Crystal record: YTaGa6 (I4mm)

The starting structure is that of ZrAl3 (I4/mmm), with Zr replaced by equal parts of Y and Ta and Al replaced by Ga in one ordered arrangement.

How was it computed?
PBE: plane-wave DFT, gave the structure
PET-MAD-S 1.6: machine-learned potential, relaxed for itself

Computing times, on virtual CPUs of a shared Intel Xeon (Granite Rapids) server
Method | k-points | Work | Runs | Total CPU time
PBE | 2×9×1 or 10×10×10 | 5 cells of 8 to 40 atoms, relaxed, some with elastic constants | 77 | 5.7 h
r2SCAN | 2×9×1 or 10×10×10 | 5 cells of 8 to 40 atoms, fixed geometry | 5 | 60 min
This crystal was computed as one of a series. A total includes any relaxation, mostly from another method's geometry, and further runs for band edges, spin states, other properties or references, whose cells and meshes can differ.

The density of states is a broadened average over interpolated bands, and can be 20% or more from the value at the Fermi level itself.

Where are the atoms?
The crystal is tetragonal (I4mm). Its primitive cell in POSCAR format:
YTaGa6
1.0
0 -4.0134 0
-4.0134 0 0
2.0067 -2.0067 -8.9083
Ga Y Ta
6 1 1
Direct
0.0039 0.4961 0.9923
0.5039 0.9961 0.9923
0.2423 0.2577 0.5155
0.7423 0.7577 0.5155
0.3905 0.6095 0.2189
0.627 0.373 0.746
0.876 0.124 0.248
0.1142 0.8858 0.7715

What does the calculation predict?
Property | PBE | PET-MAD-S 1.6
Formation energy (eV/atom) | −0.296 | −0.320
Volume per atom (Å³) | 17.94 | 17.86
Bulk modulus (GPa) | 83 | 87
Density of states at E_F (states/eV per atom) | 0.33 | n/a
Shear modulus (GPa) | 53 | 49
Debye temperature from elasticity (K) | 326 | 314

It has no band gap in PBE, and the states at the Fermi level are mainly Ga p and Ta d.

What is known of its stability?
At 0 K, PET-MAD-S 1.6 finds no imaginary vibration in a supercell of 32 atoms.